Relaxed structures: Ba3P4

Films of Ba3P4 with (010) faces were cut to different thicknesses. Each has the bulk's composition, and bare surfaces. The in-plane lattice was held at the bulk's, and all atoms relaxed.

Ba3P4 (Fdd2), relaxed in PBE:
{"group": "Fdd2", "cell": {"a": 14.963, "b": 18.343, "c": 6.214}, "sites": [["Ba", "8a", 0, 0, 0.2543], ["Ba", "16b", 0.0043, 0.3315, 0.2549], ["P", "16b", 0.0779, 0.0028, 0.7456], ["P", "16b", 0.0968, 0.326, 0.771]]}

The (010) surface of Ba3P4 (Fdd2), 4.6 Å film, relaxed in r2SCAN:
7
Lattice="6.2163 0 0 -3.1081 7.47 0 0 0 15.9873" pbc="T T F"
Ba 1.676 7.229 6.504
P -1.419 6.113 6.809
P -0.113 2.597 7.818
Ba 3.114 3.735 7.994
P -0.113 4.873 8.169
P 4.797 1.357 9.178
Ba 1.676 0.241 9.483

The (010) surface of Ba3P4 (Fdd2), 4.6 Å film, relaxed in PBE:
7
Lattice="6.2136 0 0 -3.1068 7.4815 0 0 0 15.9873" pbc="T T F"
Ba 1.666 7.239 6.51
P -1.42 6.131 6.804
P -0.113 2.595 7.809
Ba 3.133 3.741 7.994
P -0.113 4.886 8.179
P 4.794 1.351 9.184
Ba 1.666 0.243 9.477

The (010) surface of Ba3P4 (Fdd2), 9.2 Å film, relaxed in r2SCAN:
14
Lattice="6.2163 0 0 -3.1081 7.47 0 0 0 20.5727" pbc="T T F"
Ba 1.69 7.273 6.515
P -1.449 6.071 6.654
P -0.038 2.583 7.889
P -0.094 4.885 7.95
Ba 3.11 3.862 8.223
P 4.797 1.407 9.251
Ba 1.604 0.065 9.521
Ba 0.05 3.8 11.052
P 3.243 5.142 11.322
Ba 4.664 0.127 12.349
P 1.46 1.15 12.623
P -1.592 6.318 12.683
P 0.105 2.336 13.918
Ba 3.244 3.538 14.057

The (010) surface of Ba3P4 (Fdd2), 9.2 Å film, relaxed in PBE:
14
Lattice="6.2136 0 0 -3.1068 7.4815 0 0 0 20.5727" pbc="T T F"
Ba 1.683 7.284 6.529
P -1.453 6.096 6.652
P -0.038 2.58 7.882
P -0.092 4.898 7.951
Ba 3.124 3.863 8.211
P 4.793 1.403 9.26
Ba 1.597 0.062 9.529
Ba 0.044 3.803 11.044
P 3.239 5.144 11.312
Ba 4.678 0.122 12.362
P 1.461 1.157 12.621
P -1.591 6.32 12.691
P 0.101 2.355 13.921
Ba 3.237 3.543 14.043

The (010) surface of Ba3P4 (Fdd2), 13.8 Å film, relaxed in r2SCAN:
21
Lattice="6.2163 0 0 -3.1081 7.47 0 0 0 25.158" pbc="T T F"
Ba 1.713 7.29 6.518
P -1.416 6.09 6.642
P -0.028 2.601 7.896
P -0.071 4.903 7.951
Ba 3.124 3.869 8.164
P 4.806 1.426 9.255
Ba 1.625 0.111 9.488
Ba -0.011 3.773 11.047
P 3.204 5.19 11.205
P -1.618 6.309 12.531
Ba 4.644 0 12.579
P 1.49 1.161 12.627
P 0.096 2.28 13.953
Ba 3.098 3.697 14.111
Ba -1.483 7.359 15.67
P 1.698 6.044 15.903
Ba 0.016 3.601 16.994
P 3.037 2.567 17.207
P 3.08 4.869 17.262
P 1.692 1.38 18.516
Ba 4.821 0.18 18.64

The (010) surface of Ba3P4 (Fdd2), 13.8 Å film, relaxed in PBE:
21
Lattice="6.2136 0 0 -3.1068 7.4815 0 0 0 25.158" pbc="T T F"
Ba 1.705 7.301 6.53
P -1.418 6.115 6.64
P -0.026 2.598 7.885
P -0.068 4.916 7.954
Ba 3.139 3.874 8.156
P 4.802 1.423 9.26
Ba 1.617 0.109 9.496
Ba -0.021 3.773 11.044
P 3.198 5.19 11.199
P -1.613 6.313 12.534
Ba 4.657 0 12.579
P 1.494 1.169 12.624
P 0.091 2.291 13.959
Ba 3.086 3.708 14.114
Ba -1.49 7.372 15.662
P 1.695 6.059 15.898
Ba 0.032 3.608 17.002
P 3.039 2.565 17.204
P 3.081 4.883 17.273
P 1.689 1.367 18.518
Ba 4.812 0.18 18.628

The (010) surface of Ba3P4 (Fdd2), 18.3 Å film, relaxed in r2SCAN:
28
Lattice="6.2163 0 0 -3.1081 7.47 0 0 0 29.7433" pbc="T T F"
Ba 1.726 7.284 6.519
P -1.403 6.085 6.643
P -0.015 2.596 7.895
P -0.058 4.898 7.952
Ba 3.137 3.862 8.161
P 4.818 1.42 9.255
Ba 1.637 0.105 9.49
Ba 0.001 3.765 11.049
P 3.216 5.183 11.195
P -1.611 6.298 12.532
P 1.488 1.146 12.636
Ba 1.538 7.456 12.568
P 0.096 2.272 13.963
Ba 3.112 3.655 14.068
Ba -1.55 7.39 15.675
P 1.65 6.007 15.78
P 3.042 4.881 17.107
P 3.052 2.563 17.211
Ba -0.016 3.721 17.176
P 1.662 1.448 18.548
Ba 4.664 0.03 18.695
Ba 3.191 3.84 20.253
P 0.156 5.155 20.488
Ba 1.583 0.127 21.582
P 4.604 1.163 21.792
P 1.539 6.331 21.848
P 3.259 2.35 23.1
Ba 0.172 3.549 23.225

The (010) surface of Ba3P4 (Fdd2), 18.3 Å film, relaxed in PBE:
28
Lattice="6.2136 0 0 -3.1068 7.4815 0 0 0 29.7433" pbc="T T F"
Ba 1.718 7.294 6.529
P -1.404 6.11 6.641
P -0.013 2.591 7.885
P -0.055 4.911 7.954
Ba 3.152 3.866 8.152
P 4.815 1.416 9.259
Ba 1.63 0.102 9.497
Ba -0.008 3.765 11.043
P 3.211 5.183 11.189
P -1.605 6.301 12.535
P 1.492 1.155 12.632
Ba 1.552 7.465 12.572
P 0.092 2.285 13.966
Ba 3.1 3.667 14.072
Ba -1.56 7.408 15.672
P 1.646 6.026 15.777
P 3.046 4.896 17.112
P 3.055 2.56 17.209
Ba -0.001 3.725 17.172
P 1.657 1.442 18.554
Ba 4.652 0.024 18.701
Ba 3.183 3.843 20.246
P 0.154 5.157 20.484
Ba 1.599 0.125 21.591
P 4.605 1.17 21.79
P 1.541 6.332 21.859
P 3.256 2.369 23.103
Ba 0.164 3.554 23.214
